CaLaAuGa (P-43m)

CaLaAuGa was modelled from CaLaAuZn (F-43m) by replacing Zn by Ga, then rearranging the Ca and La atoms into a pattern of space group P-43m.

Structure relaxed by r2SCAN in the program VASP. Relaxed separately: PBEsol (Quantum ESPRESSO) and the machine-learned potential PET-OMat-S.

Computing times, on virtual CPUs of a shared Intel Xeon server
Method | k-points | One run
r2SCAN (VASP) | 4×4×4 | not given
PBEsol (Quantum ESPRESSO) | 4×4×4 | 4.7 min on 8 CPUs
SCAN+rVV10 (VASP) | 4×4×4 | not given
PET-OMat-S | n/a | under 1 s on 1 CPU
One run is the wall time to compute the 16-atom cell from scratch, at fixed geometry with those k-points, plus any analysis of its bands, orbitals and charges, which differs between methods.

The density of states is a broadened average over interpolated bands, and can be 20% or more from the value at the Fermi level itself.

The crystal is cubic (P-43m). Its primitive cell in extended XYZ format, in Å:
16
Lattice="0 -7.4326 0 -7.4326 0 0 0 0 -7.4326" pbc="T T T"
Ca 0 0 0
Ca -3.716 0 -3.716
Ca 0 -3.716 -3.716
Ca 0 0 -3.716
La -3.716 -3.716 0
La -3.716 -3.716 -3.716
La 0 -3.716 0
La -3.716 0 0
Ga -5.593 -5.593 -5.556
Ga -1.84 -5.593 -1.877
Ga -5.593 -1.84 -1.877
Ga -1.84 -1.84 -5.556
Au -1.846 -1.846 -1.87
Au -5.587 -1.846 -5.562
Au -1.846 -5.587 -5.562
Au -5.587 -5.587 -1.87

Property | Method and value
Formation energy (eV/atom) | r2SCAN gives −0.686, PBEsol gives −0.604, PET-OMat-S gives −0.644
Volume per atom (Å³) | r2SCAN gives 25.66, PBEsol gives 24.66, PET-OMat-S gives 26.03
Density of states within 0.4 eV of E_F (states/eV per atom) | r2SCAN gives 0.66, PBEsol gives 0.75

It has no band gap in r2SCAN.

At 0 K, PET-OMat-S finds a vibration that is very soft or unstable. In r2SCAN another ordering, of space group F-43m, lies 32 meV/atom lower.